Relaxed structures: MoS2

The amount of Cu in MoS2 was varied, by putting it in place of one Mo atom in cells of 24 and 12 atoms. In each cell the atoms and the lattice relaxed.

MoS2 (P63/mmc), relaxed in LDA (CP2K):
{"group": "P6_3/mmc", "cell": {"a": 3.131, "c": 11.967}, "sites": [["Mo", "2c", "1/3", "2/3", 0.25], ["S", "4f", "1/3", "2/3", 0.6199]]}

Cu substituting for Mo in MoS2 (P63/mmc), 12.5% Cu, spin-polarized, relaxed in r2SCAN+D3(BJ) (our DFT code):
{"group": "P-6m2", "cell": {"a": 6.379, "c": 12.267}, "sites": [["Cu", "1a", 0, 0, 0], ["Mo", "1f", "2/3", "1/3", 0.5], ["Mo", "3j", 0.0006, 0.5003, 0], ["Mo", "3k", 0.1667, 0.3333, 0.5], ["S", "2g", 0, 0, 0.3739], ["S", "2i", "2/3", "1/3", 0.1257], ["S", "6n", 0, 0.5, 0.3739], ["S", "6n", 0.1685, 0.3369, 0.1246]]}

Cu substituting for Mo in MoS2 (P63/mmc), 12.5% Cu, spin-polarized, relaxed in rVV10 (our DFT code):
{"group": "P-6m2", "cell": {"a": 6.476, "c": 12.348}, "sites": [["Cu", "1a", 0, 0, 0], ["Mo", "1f", "2/3", "1/3", 0.5], ["Mo", "3j", 0.0005, 0.5003, 0], ["Mo", "3k", 0.1667, 0.3333, 0.5], ["S", "2g", 0, 0, 0.3729], ["S", "2i", "2/3", "1/3", 0.1267], ["S", "6n", 0.1689, 0.3378, 0.1258], ["S", "6n", 0.5, 0, 0.3729]]}

Cu substituting for Mo in MoS2 (P63/mmc), 12.5% Cu, spin-polarized, relaxed in LDA (CP2K):
{"group": "P-6m2", "cell": {"a": 6.296, "c": 11.898}, "sites": [["Cu", "1a", 0, 0, 0], ["Mo", "1f", "2/3", "1/3", 0.5], ["Mo", "3j", 0.5006, 0.0011, 0], ["Mo", "3k", 0.1667, 0.3334, 0.5], ["S", "2g", 0, 0, 0.3697], ["S", "2i", "2/3", "1/3", 0.1304], ["S", "6n", 0, 0.5, 0.3696], ["S", "6n", 0.1675, 0.3351, 0.1285]]}

Cu substituting for Mo in MoS2 (P63/mmc), 25% Cu, spin-polarized, relaxed in r2SCAN+D3(BJ) (our DFT code):
12
Lattice="3.1896 0 0 -1.5948 2.7622 0 0 0 24.2826" pbc="T T T"
S 1.595 0.921 1.66
Cu 0 1.841 3.035
S 1.595 0.921 4.411
S 0 1.841 7.48
Mo 1.595 0.921 9.029
S 0 1.841 10.575
S 1.595 0.921 13.63
Mo 0 1.841 15.177
S 1.595 0.921 16.723
S 0 1.841 19.778
Mo 1.595 0.921 21.325
S 0 1.841 22.873

Cu substituting for Mo in MoS2 (P63/mmc), 25% Cu, spin-polarized, relaxed in rVV10 (our DFT code):
12
Lattice="3.2372 0 0 -1.6186 2.8035 0 0 0 24.4938" pbc="T T T"
S 1.619 0.934 1.642
Cu 0 1.869 3.062
S 1.619 0.934 4.481
S 0 1.869 7.561
Mo 1.619 0.934 9.132
S 0 1.869 10.7
S 1.619 0.934 13.74
Mo 0 1.869 15.309
S 1.619 0.934 16.877
S 0 1.869 19.918
Mo 1.619 0.934 21.486
S 0 1.869 23.056

Cu substituting for Mo in MoS2 (P63/mmc), 25% Cu, spin-polarized, relaxed in LDA (CP2K):
12
Lattice="3.1479 0 0 -1.5739 2.7261 0 0 0 23.5324" pbc="T T T"
S 1.574 0.909 1.547
Cu 0 1.817 2.942
S 1.574 0.909 4.336
S 0 1.817 7.208
Mo 1.574 0.909 8.76
S 0 1.817 10.31
S 1.574 0.909 13.157
Mo 0 1.817 14.708
S 1.574 0.909 16.258
S 0 1.817 19.106
Mo 1.574 0.909 20.655
S 0 1.817 22.207
